Triclinic Ta2In2O2BrCl7 from first principles

Ta2In2O2BrCl7 was built from TaGaOCl4 (C2) by replacing 12.5% of the Cl by Br in an ordered pattern, then replacing Ga by In.

Structure relaxed by r2SCAN+rVV10 in the program VASP. Also run on that structure: the hybrid HSE06 (VASP). Relaxed separately: rev-vdW-DF2 (VASP).

Computing times, on virtual CPUs of a shared Intel Xeon server
Method | k-points | One run
r2SCAN+rVV10 (VASP) | 4×4×4 | 3 min on 16 CPUs
rev-vdW-DF2 (VASP) | 4×4×4 | 2.4 min on 12 CPUs
HSE06 (VASP) | 2×2×2 | 5.3 min on 12 CPUs
One run is the wall time to compute the 14-atom cell from scratch, at fixed geometry with those k-points, plus any analysis of its bands, orbitals and charges, which differs between methods.

The formation energy's elemental references include the Br2 molecule.

The crystal is triclinic (P1). Its primitive cell in POSCAR format:
Ta2In2O2BrCl7
1.0
-6.1549 1.9327 0.2812
0.0028 7.7398 -0.0024
2.0313 -3.8675 -7.1351
O Br Cl In Ta
2 1 7 2 2
Direct
0.0002 0.7975 0.499
0.0037 0.2975 0.5013
0.7046 0.2106 0.6703
0.7195 0.6992 0.6583
0.2857 0.9 0.3424
0.2771 0.401 0.3359
0.7102 0.9739 0.1985
0.706 0.4722 0.196
0.2928 0.1276 0.8057
0.2916 0.6323 0.8012
0.9979 0.0393 0.9954
0.0058 0.5443 0.9993
0.0062 0.0362 0.4987
0.9989 0.5377 0.498

Property | r2SCAN+rVV10 | HSE06 | rev-vdW-DF2
Band gap (eV) | 1.53 | 2.05 | 1.37
Formation energy (eV/atom) | −1.759 | n/a | −1.669
Volume per atom (Å³) | 23.97 | n/a | 24.31
Harmonic-mean hole mass (m_e) | 0.63 | n/a | 0.61

In r2SCAN+rVV10 the gap is direct; the valence edge is mainly Cl p and In s; the conduction edge is mainly Ta d.